Relaxed structures: Mg2La3LuO8

In Mg2La3LuO8, every Lu atom was replaced by Al or Y. Each began in the structure of Mg2La3LuO8, and the atoms and the lattice relaxed within its symmetry.

Mg2La3LuO8 (Amm2), unstable to distortion according to a learned potential, relaxed in PBEsol (VASP):
{"group": "Amm2", "cell": {"a": 5.439, "b": 5.436, "c": 12.187}, "sites": [["La", "2a", 0, 0, 0.3622], ["La", "2a", 0, 0, 0.6393], ["La", "2b", 0.5, 0, 0.1393], ["Lu", "2b", 0.5, 0, 0.8709], ["Mg", "2a", 0, 0, 0.9972], ["Mg", "2b", 0.5, 0, 0.4957], ["O", "2a", 0, 0, 0.1747], ["O", "2a", 0, 0, 0.8228], ["O", "2b", 0.5, 0, 0.324], ["O", "2b", 0.5, 0, 0.6903], ["O", "8f", 0.2558, 0.2452, 0.9959]]}

Mg2La3AlO8 (Amm2), unstable to distortion according to a learned potential, relaxed in PBEsol (VASP):
{"group": "Amm2", "cell": {"a": 5.482, "b": 5.453, "c": 11.927}, "sites": [["Al", "2b", 0.5, 0, 0.8864], ["La", "2a", 0, 0, 0.3585], ["La", "2a", 0, 0, 0.6447], ["La", "2b", 0.5, 0, 0.1406], ["Mg", "2a", 0, 0, 0.9916], ["Mg", "2b", 0.5, 0, 0.4785], ["O", "2a", 0, 0, 0.17], ["O", "2a", 0, 0, 0.8205], ["O", "2b", 0.5, 0, 0.318], ["O", "2b", 0.5, 0, 0.7323], ["O", "8f", 0.2652, 0.2387, 0.9897]]}
